Computed properties of Zn2MnPN4 (Amm2)

The starting structure is a calculated one from the Alexandria database (agm004873134).

Method
The geometry is from PBEsol (our DFT code, 420 eV cutoff) under symmetry constraints. Values from the hybrid HSE06 (our DFT code) and the machine-learned potential MACE-MPA-0 follow a separate relaxation.

Computing times, on virtual CPUs of a shared AMD EPYC server
Method | k-points | One run
PBEsol (our DFT code) | 6×6×5 | 2.6 min on 1 CPU
r2SCAN (our DFT code) | 6×6×5 | 2.1 min on 1 CPU
r2SCAN-L (VASP) | 6×6×5 | not given
HSE06 (our DFT code) | 6×6×5 | 1.9 min on 8 CPUs
HISS (our DFT code) | 6×6×5 | 3 min on 8 CPUs
MACE-MPA-0 | n/a | under 1 s on 1 CPU
PBEsol+DMFT (w2dynamics) | 12×12×12 | not given
One run is the wall time to compute the 16-atom cell from scratch, at fixed geometry with those k-points, plus any analysis of its bands, orbitals and charges, which differs between methods. DMFT's k-points and times are for primitive cells, which can have fewer atoms, and one run covers its bands and all the iterations of its loop.

To within 0.02 Å, the relaxed crystal has the higher symmetry I-42m. In a test of crystals so near a higher symmetry, about one in twenty had stopped over 1 meV per atom short of its minimum. The formation energy's elemental references include antiferromagnetic fcc Mn and orthorhombic P. Bulk Zn2MnPN4 was computed with one antiparallel order, which can lower its symmetry. At its relaxed geometry under PBEsol, the parallel order ends about 55 meV per magnetic atom higher, and no other order was tried.

Structure
data_Zn2MnPN4
_symmetry_space_group_name_H-M 'Amm2'
_symmetry_Int_Tables_number 38
_cell_length_a 6.291
_cell_length_b 6.298
_cell_length_c 8.502
_cell_angle_alpha 90
_cell_angle_beta 90
_cell_angle_gamma 90
loop_
_atom_site_label
_atom_site_fract_x
_atom_site_fract_y
_atom_site_fract_z
N1 0 0.2794 0.1059
N2 0.2791 0 0.8938
N3 0.2209 0 0.3939
P1 0 0 0.4999
Mn1 0 0 0.0005
Zn1 0.25 0.25 0.25
N4 0.5 0.2206 0.1058
P2 0.5 0 0.9998
Mn2 0.5 0 0.5006

Properties
Band gap (eV): PBEsol gives 0.10, HSE06 gives 1.07
Formation energy (eV/atom): PBEsol gives −0.379, HSE06 gives −0.389, MACE-MPA-0 gives −0.329
Volume per atom (Å³): PBEsol gives 10.53, HSE06 gives 10.72, MACE-MPA-0 gives 11.12
Bulk modulus (GPa): PBEsol gives 191, MACE-MPA-0 gives 168

The hybrid HISS in our DFT code disagrees on the band gap, giving 1.59 eV. Dynamical mean-field theory (PBEsol+DMFT in w2dynamics; U = 6.8 eV and J = 0.76 eV on Mn d; a static U of 6 eV on N p and 2 eV on P p) describes the paramagnet at 600 K. Such results depend on U and J, and a gap is typically 0.6 eV off. The paramagnet is an insulator, whose states are 44% Mn d just below the gap and 50% just above. It has a gap of about 0.8 eV and unscreened d moments of up to 3.9 μB.

Stability
At 0 K, PBEsol finds no imaginary vibration at the zone centre.